Relaxed structures: H8TiN2F6

Hydrostatic pressure was applied to H8TiN2F6. The atoms and the lattice relaxed at each pressure.

H8TiN2F6 (P-3m1), relaxed in vdW-DF2 (VASP):
{"group": "P-3m1", "cell": {"a": 6.002, "c": 4.748}, "sites": [["F", "6i", 0.1522, 0.3043, 0.7722], ["H", "2d", "1/3", "2/3", 0.0899], ["H", "6i", 0.2407, 0.4814, 0.381], ["N", "2d", "1/3", "2/3", 0.3062], ["Ti", "1a", 0, 0, 0]]}

H8TiN2F6 (P-3m1), relaxed in LDA (GPAW):
{"group": "P-3m1", "cell": {"a": 5.704, "c": 4.455}, "sites": [["F", "6i", 0.155, 0.31, 0.7638], ["H", "2d", "1/3", "2/3", 0.0628], ["H", "6i", 0.2351, 0.4703, 0.3787], ["N", "2d", "1/3", "2/3", 0.2954], ["Ti", "1a", 0, 0, 0]]}

H8TiN2F6 (P-3m1), at 1 GPa, relaxed in HSE06+D3 (VASP) (doubtful: two programs disagree under rev-vdW-DF2):
{"group": "P-3m1", "cell": {"a": 5.866, "c": 4.628}, "sites": [["F", "6i", 0.1517, 0.3034, 0.7721], ["H", "2d", "1/3", "2/3", 0.0931], ["H", "6i", 0.2393, 0.4786, 0.3907], ["N", "2d", "1/3", "2/3", 0.3132], ["Ti", "1a", 0, 0, 0]]}

H8TiN2F6 (P-3m1), at 1 GPa, relaxed in rev-vdW-DF2 (VASP) (doubtful: two programs disagree under rev-vdW-DF2):
{"group": "P-3m1", "cell": {"a": 5.865, "c": 4.628}, "sites": [["F", "6i", 0.1532, 0.3063, 0.7696], ["H", "2d", "1/3", "2/3", 0.0773], ["H", "6i", 0.2381, 0.4762, 0.3781], ["N", "2d", "1/3", "2/3", 0.3003], ["Ti", "1a", 0, 0, 0]]}

H8TiN2F6 (P-3m1), at 1 GPa, relaxed in r2SCAN+D3(BJ) (VASP) (doubtful: two programs disagree under rev-vdW-DF2):
{"group": "P-3m1", "cell": {"a": 5.807, "c": 4.577}, "sites": [["F", "6i", 0.1538, 0.3076, 0.7682], ["H", "2d", "1/3", "2/3", 0.0765], ["H", "6i", 0.2381, 0.4763, 0.3781], ["N", "2d", "1/3", "2/3", 0.2998], ["Ti", "1a", 0, 0, 0]]}

H8TiN2F6 (P-3m1), at 1 GPa, relaxed in vdW-DF2 (VASP):
{"group": "P-3m1", "cell": {"a": 5.944, "c": 4.708}, "sites": [["F", "6i", 0.1535, 0.307, 0.7709], ["H", "2d", "1/3", "2/3", 0.0848], ["H", "6i", 0.24, 0.4799, 0.3785], ["N", "2d", "1/3", "2/3", 0.3027], ["Ti", "1a", 0, 0, 0]]}

H8TiN2F6 (P-3m1), at 1 GPa, relaxed in LDA (GPAW):
{"group": "P-3m1", "cell": {"a": 5.664, "c": 4.434}, "sites": [["F", "6i", 0.156, 0.3119, 0.7629], ["H", "2d", "1/3", "2/3", 0.059], ["H", "6i", 0.2346, 0.4692, 0.3766], ["N", "2d", "1/3", "2/3", 0.2927], ["Ti", "1a", 0, 0, 0]]}

H8TiN2F6 (P-3m1), at 2 GPa, relaxed in HSE06+D3 (VASP):
{"group": "P-3m1", "cell": {"a": 5.816, "c": 4.593}, "sites": [["F", "6i", 0.1529, 0.3057, 0.7708], ["H", "2d", "1/3", "2/3", 0.0873], ["H", "6i", 0.2386, 0.4773, 0.3874], ["N", "2d", "1/3", "2/3", 0.3091], ["Ti", "1a", 0, 0, 0]]}

H8TiN2F6 (P-3m1), at 2 GPa, relaxed in rev-vdW-DF2 (VASP):
{"group": "P-3m1", "cell": {"a": 5.815, "c": 4.595}, "sites": [["F", "6i", 0.1543, 0.3086, 0.7684], ["H", "2d", "1/3", "2/3", 0.0732], ["H", "6i", 0.2374, 0.4749, 0.3763], ["N", "2d", "1/3", "2/3", 0.2977], ["Ti", "1a", 0, 0, 0]]}

H8TiN2F6 (P-3m1), at 2 GPa, relaxed in r2SCAN+D3(BJ) (VASP):
{"group": "P-3m1", "cell": {"a": 5.762, "c": 4.549}, "sites": [["F", "6i", 0.1548, 0.3096, 0.7671], ["H", "2d", "1/3", "2/3", 0.0725], ["H", "6i", 0.2375, 0.4751, 0.3761], ["N", "2d", "1/3", "2/3", 0.297], ["Ti", "1a", 0, 0, 0]]}

H8TiN2F6 (P-3m1), at 2 GPa, relaxed in vdW-DF2 (VASP):
{"group": "P-3m1", "cell": {"a": 5.893, "c": 4.675}, "sites": [["F", "6i", 0.1546, 0.3092, 0.7697], ["H", "2d", "1/3", "2/3", 0.0806], ["H", "6i", 0.2393, 0.4786, 0.3766], ["N", "2d", "1/3", "2/3", 0.3], ["Ti", "1a", 0, 0, 0]]}

H8TiN2F6 (P-3m1), at 2 GPa, relaxed in LDA (GPAW):
{"group": "P-3m1", "cell": {"a": 5.626, "c": 4.416}, "sites": [["F", "6i", 0.1568, 0.3137, 0.7622], ["H", "2d", "1/3", "2/3", 0.0556], ["H", "6i", 0.2341, 0.4681, 0.3747], ["N", "2d", "1/3", "2/3", 0.2902], ["Ti", "1a", 0, 0, 0]]}

H8TiN2F6 (P-3m1), at 3 GPa, relaxed in HSE06+D3 (VASP):
{"group": "P-3m1", "cell": {"a": 5.77, "c": 4.564}, "sites": [["F", "6i", 0.1539, 0.3079, 0.7698], ["H", "2d", "1/3", "2/3", 0.0823], ["H", "6i", 0.238, 0.476, 0.3845], ["N", "2d", "1/3", "2/3", 0.3054], ["Ti", "1a", 0, 0, 0]]}

H8TiN2F6 (P-3m1), at 3 GPa, relaxed in rev-vdW-DF2 (VASP):
{"group": "P-3m1", "cell": {"a": 5.771, "c": 4.566}, "sites": [["F", "6i", 0.1553, 0.3107, 0.7673], ["H", "2d", "1/3", "2/3", 0.0695], ["H", "6i", 0.2368, 0.4737, 0.3747], ["N", "2d", "1/3", "2/3", 0.2952], ["Ti", "1a", 0, 0, 0]]}

H8TiN2F6 (P-3m1), at 3 GPa, relaxed in r2SCAN+D3(BJ) (VASP):
{"group": "P-3m1", "cell": {"a": 5.721, "c": 4.525}, "sites": [["F", "6i", 0.1558, 0.3116, 0.7662], ["H", "2d", "1/3", "2/3", 0.0691], ["H", "6i", 0.237, 0.474, 0.3746], ["N", "2d", "1/3", "2/3", 0.2948], ["Ti", "1a", 0, 0, 0]]}

H8TiN2F6 (P-3m1), at 3 GPa, relaxed in vdW-DF2 (VASP):
{"group": "P-3m1", "cell": {"a": 5.85, "c": 4.645}, "sites": [["F", "6i", 0.1556, 0.3112, 0.7686], ["H", "2d", "1/3", "2/3", 0.0769], ["H", "6i", 0.2388, 0.4775, 0.3749], ["N", "2d", "1/3", "2/3", 0.2976], ["Ti", "1a", 0, 0, 0]]}

H8TiN2F6 (P-3m1), at 3 GPa, relaxed in LDA (GPAW):
{"group": "P-3m1", "cell": {"a": 5.593, "c": 4.398}, "sites": [["F", "6i", 0.1576, 0.3152, 0.7615], ["H", "2d", "1/3", "2/3", 0.0527], ["H", "6i", 0.2336, 0.4672, 0.3733], ["N", "2d", "1/3", "2/3", 0.2882], ["Ti", "1a", 0, 0, 0]]}
